Relaxed structures: BaZrO3

The amount of N in strained BaZrO3 was varied, by putting it in place of one O atom (site 2 of 2) in cells of 40, 20 and 10 atoms. In each cell the atoms and the lattice normal to the strained plane relaxed.

BaZrO3 (Cmmm), under +0.8% of biaxial strain in the (110) plane, relaxed in PBEsol (Quantum ESPRESSO):
{"group": "Cmmm", "cell": {"a": 5.842, "b": 6.027, "c": 4.262}, "sites": [["Ba", "2a", 0, 0, 0], ["O", "2b", 0, 0.5, 0], ["O", "4f", 0.25, 0.25, 0.5], ["Zr", "2c", 0, 0.5, 0.5]]}

N substituting for O (site 2 of 2) in BaZrO3 (Cmmm), under +0.8% of biaxial strain in the (110) plane, 4.17% N, spin-polarized, relaxed in PBE (VASP):
{"group": "Immm", "cell": {"a": 8.524, "b": 11.907, "c": 12.055}, "sites": [["Ba", "4g", 0, 0.252, 0], ["Ba", "4h", 0, 0.2512, 0.5], ["Ba", "4i", 0, 0, 0.2496], ["Ba", "4j", 0, 0.5, 0.2532], ["N", "2d", 0, 0.5, 0], ["O", "2a", 0, 0, 0], ["O", "2b", 0, 0.5, 0.5], ["O", "2c", 0, 0, 0.5], ["O", "8l", 0, 0.2505, 0.2493], ["O", "16o", 0.2482, 0.1248, 0.3742], ["O", "16o", 0.249, 0.3751, 0.3751], ["Zr", "4e", 0.249, 0, 0], ["Zr", "4f", 0.246, 0, 0.5], ["Zr", "8k", 0.25, 0.25, 0.25]]}

N substituting for O (site 2 of 2) in BaZrO3 (Cmmm), under +0.8% of biaxial strain in the (110) plane, 8.33% N, spin-polarized, relaxed in PBE (VASP):
{"group": "Fmmm", "cell": {"a": 8.524, "b": 11.919, "c": 12.055}, "sites": [["Ba", "8h", 0, 0.247, 0.5], ["Ba", "8i", 0, 0, 0.2474], ["N", "4b", 0, 0, 0.5], ["O", "4a", 0, 0, 0], ["O", "8c", 0, 0.25, 0.25], ["O", "32p", 0.2489, 0.1247, 0.1257], ["Zr", "8f", 0.25, 0.25, 0.25], ["Zr", "8g", 0.2462, 0, 0]]}

N substituting for O (site 2 of 2) in BaZrO3 (Cmmm), under +0.8% of biaxial strain in the (110) plane, 16.7% N, spin-polarized, relaxed in PBE (VASP):
10
Lattice="0 0 5.9782 -4.262 3.0137 2.9891 -4.262 -3.0137 2.9891" pbc="T T T"
Ba 0 0 0
O -2.131 -1.507 1.495
O -2.131 1.507 1.495
O -4.262 0 2.989
Zr -2.159 0 2.989
N 0 0 2.989
O -2.131 -1.507 4.484
O -2.131 1.507 4.484
Ba -4.262 0 5.978
Zr -6.365 0 8.967

N substituting for O (site 2 of 2) in BaZrO3 (Cmmm), under +0.8% of biaxial strain in the (110) plane, 16.7% N, spin-polarized, relaxed in PBEsol (Quantum ESPRESSO):
10
Lattice="0 0 5.8691 -4.262 3.0137 2.9346 -4.262 -3.0137 2.9346" pbc="T T T"
Ba 0 0 0
O -2.131 -1.507 1.467
O -2.131 1.507 1.467
O -4.262 0 2.935
Zr -2.162 0 2.935
N 0 0 2.935
O -2.131 -1.507 4.402
O -2.131 1.507 4.402
Ba -4.262 0 5.869
Zr -6.362 0 8.804
